Crystal record: Na2ScMnO4 (P2/m)

Na2ScMnO4 was modelled from Na2ScCrO4 (P2/m) by replacing Cr by Mn.

Method
Structure relaxed by r2SCAN in the program VASP. Relaxed separately: PBEsol (VASP) and the machine-learned potential MACE-MPA-0.

Computing times, on virtual CPUs of a shared Intel Xeon server
Method | k-points | One run
r2SCAN (VASP) | 8×13×8 | not given
PBEsol (VASP) | 8×13×8 | not given
MACE-MPA-0 | n/a | under 1 s on 1 CPU
PBEsol+DMFT (w2dynamics) | 12×8×6 | 8.2 min on 8 CPUs
One run is the wall time to compute the 8-atom cell from scratch, at fixed geometry with those k-points, plus any analysis of its bands, orbitals and charges, which differs between methods. DMFT's k-points and times are for primitive cells, which can have fewer atoms, and one run covers its bands and all the iterations of its loop.

A machine-learned potential finds that this structure, once disturbed, distorts and gains at least 17 meV per atom. r2SCAN often misses the gap of magnetic compounds like this one. The formation energy's elemental references include antiferromagnetic fcc Mn. The density of states is a broadened average over interpolated bands, and can be 20% or more from the value at the Fermi level itself. The spins were started parallel, and another order may lie lower.

Structure
The crystal is monoclinic (P2/m). Its primitive cell in extended XYZ format, in Å:
8
Lattice="5.241 0 0.0508 0 3.1587 0 -1.7129 0 5.3429" pbc="T T T"
O 0.125 0 3.736
O 3.403 0 1.658
O 0.886 1.579 1.55
O 2.642 1.579 3.843
Na 0 0 0
Na 2.62 1.579 0.025
Sc -0.856 1.579 2.671
Mn 1.764 0 2.697

Properties
Property | Method and value
Formation energy (eV/atom) | r2SCAN gives −2.590, PBEsol gives −2.304
Spin moment per atom (μB) | r2SCAN gives 0.50, PBEsol gives 0.50
Volume per atom (Å³) | r2SCAN gives 11.09, PBEsol gives 11.04, MACE-MPA-0 gives 11.64
Density of states at E_F (states/eV per atom) | r2SCAN gives 0.05, PBEsol gives 0.13

It has no band gap in r2SCAN, and the states at the Fermi level are mainly Mn d and O p. Dynamical mean-field theory (PBEsol+DMFT in w2dynamics; U = 6.8 eV and J = 0.76 eV on Mn d; a static U of 8 eV on O p) describes the paramagnet at 600 K. Such results depend on U and J, and a gap is typically 0.6 eV off. The paramagnet is an insulator, whose states are 52% Mn d just below the gap and 68% just above. It has a gap of about 1.2 eV and unscreened d moments of up to 3.9 μB.

Stability
At 0 K, MACE-MPA-0 finds it unstable, with imaginary vibration at the zone centre (down to 212i cm⁻¹).